Relaxed structures: Sc2Bi3SbTe9

One point defect at a time was put into Sc2Bi3SbTe9: Te-on-Sc antisite (site 2 of 2); Te vacancy (site 4 of 9); Sb-on-Bi antisite (site 3 of 3). The perfect cell has 30 atoms. Its lattice was held, and the atoms relaxed.

Sc2Bi3SbTe9 (P1), relaxed in r2SCAN+D3(BJ):
30
Lattice="0 -8.5346 0 10.4594 -2.1337 -0.0081 1.2974 2.1337 11.0692" pbc="T T T"
Te 10.269 -6.4 0.023
Te 10.269 -2.133 0.023
Te 3.9 -6.401 0.773
Te 3.9 -2.134 0.773
Sc 8.672 -8.535 1.417
Sc 8.672 -4.267 1.417
Bi 2.277 -4.267 2.207
Bi 2.277 0 2.207
Te 7.227 -6.401 2.787
Te 7.227 -2.133 2.787
Te 10.747 -8.534 3.574
Te 10.747 -4.267 3.574
Te 4.239 -4.267 4.489
Te 4.239 0 4.489
Sb 8.924 -6.401 5.132
Sb 8.924 -2.134 5.132
Bi 2.643 -6.401 5.9
Bi 2.643 -2.134 5.9
Te 7.602 -8.535 6.677
Te 7.602 -4.267 6.677
Te 11.143 -6.401 7.51
Te 11.143 -2.134 7.51
Te 4.698 -6.4 8.145
Te 4.698 -2.133 8.145
Sc 9.549 -8.535 8.916
Sc 9.549 -4.268 8.916
Bi 3.169 -4.267 9.606
Bi 3.169 0 9.606
Te 8.157 -6.402 10.256
Te 8.157 -2.134 10.256

Sc2Bi3SbTe9 (P1), relaxed in rVV10:
30
Lattice="0 -8.694 0 10.4204 -2.1735 0.0188 1.3212 2.1735 11.27" pbc="T T T"
Te 10.207 -6.52 0.052
Te 10.207 -2.173 0.052
Te 3.963 -6.52 0.782
Te 3.963 -2.173 0.782
Sc 8.606 -8.694 1.469
Sc 8.606 -4.347 1.469
Bi 2.327 -4.347 2.247
Bi 2.327 0 2.247
Te 7.142 -6.521 2.833
Te 7.142 -2.174 2.833
Te 10.694 -8.693 3.658
Te 10.694 -4.346 3.658
Te 4.32 -4.347 4.571
Te 4.32 0 4.571
Sb 8.86 -6.521 5.257
Sb 8.86 -2.174 5.257
Bi 2.696 -6.521 6.007
Bi 2.696 -2.174 6.007
Te 7.517 -8.694 6.855
Te 7.517 -4.347 6.855
Te 11.096 -6.521 7.68
Te 11.096 -2.174 7.68
Te 4.776 -6.519 8.295
Te 4.776 -2.172 8.295
Sc 9.505 -8.695 9.105
Sc 9.505 -4.348 9.105
Bi 3.218 -4.346 9.783
Bi 3.218 0.001 9.783
Te 8.105 -6.521 10.465
Te 8.105 -2.174 10.465

Sc2Bi3SbTe9 (P1), relaxed in r2SCAN+D3(BJ)-ATM:
30
Lattice="0 -8.5452 0 10.5061 -2.1363 -0.0117 1.2994 2.1363 11.0835" pbc="T T T"
Te 10.316 -6.408 0.019
Te 10.316 -2.136 0.019
Te 3.901 -6.409 0.775
Te 3.901 -2.136 0.775
Sc 8.717 -8.545 1.416
Sc 8.717 -4.273 1.416
Bi 2.279 -4.273 2.21
Bi 2.279 0 2.21
Te 7.274 -6.408 2.787
Te 7.274 -2.136 2.787
Te 10.796 -8.545 3.574
Te 10.796 -4.272 3.574
Te 4.239 -4.273 4.496
Te 4.239 0 4.496
Sb 8.968 -6.409 5.134
Sb 8.968 -2.136 5.134
Bi 2.645 -6.409 5.909
Bi 2.645 -2.137 5.909
Te 7.649 -8.545 6.68
Te 7.649 -4.273 6.68
Te 11.193 -6.409 7.517
Te 11.193 -2.137 7.517
Te 4.699 -6.408 8.155
Te 4.699 -2.136 8.155
Sc 9.596 -8.546 8.923
Sc 9.596 -4.273 8.923
Bi 3.172 -4.272 9.619
Bi 3.172 0 9.619
Te 8.205 -6.41 10.265
Te 8.205 -2.137 10.265

A neutral Te-on-Sc antisite (site 2 of 2) in Sc2Bi3SbTe9 (P1), 30-atom cell, relaxed in r2SCAN+D3(BJ):
30
Lattice="0 -8.5346 0 10.4594 -2.1337 -0.0081 1.2974 2.1337 11.0692" pbc="T T T"
Te 3.928 -6.39 0.785
Te 3.867 -2.143 0.769
Sc 8.854 -4.267 1.283
Te 7.885 -8.537 1.606
Bi 2.278 -8.518 2.209
Bi 2.25 -4.284 2.205
Te 7.137 -6.016 2.893
Te 7.108 -2.521 2.881
Te 10.786 -4.255 3.576
Te 10.793 -8.545 3.662
Te 4.239 -4.285 4.486
Te 4.278 0.013 4.463
Sb 9.057 -6.382 5.195
Sb 9 -2.154 5.177
Bi 2.611 -6.405 5.853
Bi 2.757 -2.13 5.916
Te 7.646 -8.513 6.674
Te 7.645 -4.288 6.724
Te 11.142 -2.142 7.447
Te 11.167 -6.398 7.503
Te 4.742 -6.421 8.121
Te 4.773 -2.114 8.137
Sc 9.621 -4.221 8.908
Sc 9.616 -0.048 8.882
Bi 3.297 -4.281 9.556
Bi 3.09 0.024 9.66
Te 7.997 -6.405 10.088
Te 8.193 -2.13 10.24
Te 11.633 -4.265 11.035
Te 11.636 0.003 11.026

A neutral Te-on-Sc antisite (site 2 of 2) in Sc2Bi3SbTe9 (P1), 30-atom cell, relaxed in rVV10:
30
Lattice="0 -8.694 0 10.4204 -2.1735 0.0188 1.3212 2.1735 11.27" pbc="T T T"
Te 3.993 -6.509 0.798
Te 3.937 -2.186 0.783
Sc 8.779 -4.348 1.34
Te 7.935 -8.695 1.62
Bi 2.327 -8.679 2.247
Bi 2.293 -4.362 2.248
Te 7.027 -2.536 2.93
Te 7.058 -6.16 2.95
Te 10.74 -4.334 3.654
Te 10.747 -8.704 3.755
Te 4.309 -4.363 4.576
Te 4.347 0.012 4.55
Sb 8.989 -6.498 5.324
Sb 8.92 -2.195 5.302
Bi 2.648 -6.526 5.962
Bi 2.784 -2.168 6.024
Te 7.558 -8.674 6.85
Te 7.55 -4.364 6.9
Te 11.103 -2.183 7.622
Te 11.127 -6.517 7.684
Te 4.812 -6.537 8.27
Te 4.84 -2.16 8.288
Sc 9.567 -4.294 9.094
Sc 9.564 -0.054 9.068
Bi 3.336 -4.361 9.745
Bi 3.151 0.02 9.833
Te 7.944 -6.524 10.275
Te 8.136 -2.169 10.453
Te 11.594 -4.333 11.261
Te 11.593 -0.01 11.253

A neutral Te-on-Sc antisite (site 2 of 2) in Sc2Bi3SbTe9 (P1), 30-atom cell, relaxed in r2SCAN+D3(BJ)-ATM:
30
Lattice="0 -8.5452 0 10.5061 -2.1363 -0.0117 1.2994 2.1363 11.0835" pbc="T T T"
Te 3.929 -6.398 0.786
Te 3.867 -2.145 0.77
Sc 8.901 -4.272 1.28
Te 7.914 -8.548 1.609
Bi 2.252 -4.289 2.207
Bi 2.278 0.017 2.213
Te 7.179 -6.02 2.895
Te 7.151 -2.527 2.884
Te 10.834 -4.26 3.575
Te 10.845 -8.556 3.664
Te 4.242 -4.291 4.49
Te 4.28 0.013 4.469
Sb 9.102 -6.389 5.199
Sb 9.047 -2.158 5.181
Bi 2.614 -6.412 5.859
Bi 2.763 -2.135 5.922
Te 7.694 -8.523 6.679
Te 7.693 -4.293 6.729
Te 11.215 -6.406 7.509
Te 11.192 -2.145 7.453
Te 4.745 -6.429 8.132
Te 4.776 -2.118 8.145
Sc 9.67 -4.226 8.917
Sc 9.665 -0.049 8.89
Bi 3.303 -4.287 9.566
Bi 3.092 0.025 9.672
Te 8.045 -6.413 10.099
Te 8.242 -2.132 10.249
Te 11.683 -4.269 11.046
Te 11.687 0.002 11.036

A neutral Te vacancy (site 4 of 9) in Sc2Bi3SbTe9 (P1), 30-atom cell, relaxed in r2SCAN+D3(BJ):
29
Lattice="0 -8.5346 0 10.4594 -2.1337 -0.0081 1.2974 2.1337 11.0692" pbc="T T T"
Te 10.263 -6.408 0.005
Te 10.242 -2.134 0
Te 3.891 -6.432 0.848
Te 3.901 -2.018 0.843
Sc 8.636 -8.541 1.339
Sc 8.661 -4.272 1.409
Bi 2.332 -4.179 2.148
Bi 2.443 -8.38 2.683
Te 7.221 -6.411 2.786
Te 7.214 -2.124 2.774
Te 10.751 -8.515 3.527
Te 10.75 -4.238 3.551
Te 4.18 -4.295 4.504
Sb 8.926 -6.354 5.111
Sb 8.936 -2.1 5.101
Bi 2.623 -6.617 5.654
Bi 2.52 -2.288 5.994
Te 7.619 -4.252 6.649
Te 7.611 -8.512 6.652
Te 11.194 -6.335 7.474
Te 11.132 -2.08 7.513
Te 4.662 -6.46 8.046
Te 4.652 -2.163 8.15
Sc 9.568 -4.235 8.893
Sc 9.508 -0.074 8.957
Bi 3.201 -4.361 9.637
Bi 3.21 0.034 9.649
Te 8.149 -6.383 10.186
Te 8.11 -2.16 10.261

A neutral Te vacancy (site 4 of 9) in Sc2Bi3SbTe9 (P1), 30-atom cell, relaxed in rVV10:
29
Lattice="0 -8.694 0 10.4204 -2.1735 0.0188 1.3212 2.1735 11.27" pbc="T T T"
Te 10.209 -6.524 0.028
Te 10.186 -2.17 0.027
Te 3.95 -6.568 0.865
Te 3.957 -2.057 0.868
Sc 8.575 -8.699 1.392
Sc 8.597 -4.351 1.459
Bi 2.372 -4.279 2.196
Bi 2.497 -8.571 2.745
Te 7.145 -6.529 2.832
Te 7.128 -2.163 2.819
Te 10.7 -8.686 3.607
Te 10.705 -4.318 3.625
Te 4.265 -4.37 4.584
Sb 8.864 -6.481 5.244
Sb 8.864 -2.14 5.224
Bi 2.682 -6.73 5.788
Bi 2.583 -2.294 6.076
Te 7.523 -8.673 6.826
Te 7.533 -4.332 6.83
Te 11.159 -6.451 7.633
Te 11.091 -2.116 7.679
Te 4.744 -6.579 8.188
Te 4.732 -2.189 8.289
Sc 9.528 -4.319 9.08
Sc 9.47 -0.073 9.146
Bi 3.255 -4.432 9.811
Bi 3.258 0.035 9.831
Te 8.105 -6.502 10.392
Te 8.065 -2.198 10.464

A neutral Te vacancy (site 4 of 9) in Sc2Bi3SbTe9 (P1), 30-atom cell, relaxed in r2SCAN+D3(BJ)-ATM:
29
Lattice="0 -8.5452 0 10.5061 -2.1363 -0.0117 1.2994 2.1363 11.0835" pbc="T T T"
Te 10.31 -6.416 0.002
Te 10.288 -2.137 -0.005
Te 3.893 -6.439 0.849
Te 3.904 -2.022 0.843
Sc 8.681 -8.552 1.335
Sc 8.708 -4.277 1.407
Bi 2.334 -4.183 2.15
Bi 2.441 -8.388 2.684
Te 7.268 -6.418 2.786
Te 7.262 -2.127 2.773
Te 10.799 -8.525 3.528
Te 10.799 -4.244 3.552
Te 4.18 -4.302 4.511
Sb 8.969 -6.36 5.115
Sb 8.98 -2.102 5.104
Bi 2.622 -6.627 5.658
Bi 2.519 -2.295 6.005
Te 7.659 -8.522 6.658
Te 7.664 -4.257 6.653
Te 11.241 -6.34 7.482
Te 11.179 -2.082 7.52
Te 4.664 -6.468 8.057
Te 4.654 -2.166 8.161
Sc 9.614 -4.239 8.902
Sc 9.553 -0.077 8.967
Bi 3.205 -4.366 9.649
Bi 3.214 0.034 9.661
Te 8.197 -6.391 10.196
Te 8.156 -2.163 10.273

A neutral Sb-on-Bi antisite (site 3 of 3) in Sc2Bi3SbTe9 (P1), 30-atom cell, relaxed in r2SCAN+D3(BJ):
30
Lattice="0 -8.5346 0 10.4594 -2.1337 -0.0081 1.2974 2.1337 11.0692" pbc="T T T"
Te 10.27 -6.401 0.02
Te 10.28 -2.133 0.033
Te 3.873 -6.453 0.816
Te 3.872 -2.082 0.815
Sc 8.68 -8.539 1.414
Sc 8.681 -4.263 1.418
Bi 2.248 -4.266 2.229
Sb 2.304 -0.001 2.198
Te 7.241 -6.4 2.784
Te 7.232 -2.134 2.791
Te 10.765 -8.555 3.56
Te 10.769 -4.246 3.564
Te 4.2 -0.001 4.422
Te 4.231 -4.266 4.493
Sb 8.966 -6.402 5.095
Sb 8.913 -2.133 5.144
Bi 2.63 -6.4 5.889
Bi 2.636 -2.134 5.9
Te 7.611 -8.525 6.666
Te 7.615 -4.277 6.668
Te 11.154 -6.402 7.513
Te 11.145 -2.133 7.519
Te 4.692 -6.406 8.134
Te 4.697 -2.128 8.155
Sc 9.55 -8.54 8.925
Sc 9.544 -4.263 8.918
Bi 3.165 -4.277 9.607
Bi 3.162 0.01 9.612
Te 8.16 -6.402 10.254
Te 8.146 -2.134 10.267

A neutral Sb-on-Bi antisite (site 3 of 3) in Sc2Bi3SbTe9 (P1), 30-atom cell, relaxed in rVV10:
30
Lattice="0 -8.694 0 10.4204 -2.1735 0.0188 1.3212 2.1735 11.27" pbc="T T T"
Te 10.208 -6.52 0.048
Te 10.215 -2.173 0.059
Te 3.94 -6.563 0.819
Te 3.941 -2.13 0.819
Sc 8.616 -8.699 1.466
Sc 8.615 -4.343 1.47
Sb 2.363 -8.694 2.237
Bi 2.298 -4.346 2.266
Te 7.154 -6.52 2.829
Te 7.148 -2.174 2.838
Te 10.712 -8.713 3.645
Te 10.715 -4.327 3.648
Te 4.287 0 4.514
Te 4.311 -4.346 4.574
Sb 8.898 -6.522 5.221
Sb 8.849 -2.173 5.271
Bi 2.683 -6.52 5.997
Bi 2.689 -2.175 6.007
Te 7.521 -8.685 6.844
Te 7.526 -4.357 6.848
Te 11.104 -6.522 7.684
Te 11.097 -2.174 7.69
Te 4.771 -6.524 8.285
Te 4.776 -2.168 8.303
Sc 9.497 -4.342 9.108
Sc 9.502 -0.006 9.116
Bi 3.215 -4.355 9.782
Bi 3.214 0.009 9.788
Te 8.109 -6.522 10.464
Te 8.091 -2.174 10.478

A neutral Sb-on-Bi antisite (site 3 of 3) in Sc2Bi3SbTe9 (P1), 30-atom cell, relaxed in r2SCAN+D3(BJ)-ATM:
30
Lattice="0 -8.5452 0 10.5061 -2.1363 -0.0117 1.2994 2.1363 11.0835" pbc="T T T"
Te 10.318 -6.409 0.016
Te 10.327 -2.135 0.03
Te 3.874 -6.461 0.817
Te 3.874 -2.084 0.817
Sc 8.726 -8.55 1.412
Sc 8.727 -4.268 1.416
Bi 2.249 -4.272 2.232
Sb 2.306 -0.001 2.201
Te 7.287 -6.408 2.784
Te 7.278 -2.136 2.791
Te 10.814 -8.565 3.56
Te 10.818 -4.252 3.564
Te 4.2 -0.001 4.428
Te 4.231 -4.271 4.499
Sb 9.01 -6.41 5.098
Sb 8.957 -2.135 5.146
Bi 2.631 -6.409 5.896
Bi 2.637 -2.137 5.908
Te 7.658 -8.536 6.67
Te 7.662 -4.282 6.672
Te 11.204 -6.411 7.521
Te 11.195 -2.136 7.526
Te 4.694 -6.414 8.145
Te 4.699 -2.13 8.166
Sc 9.597 -8.55 8.933
Sc 9.591 -4.268 8.925
Bi 3.169 -4.283 9.619
Bi 3.165 0.01 9.624
Te 8.209 -6.41 10.264
Te 8.195 -2.137 10.277
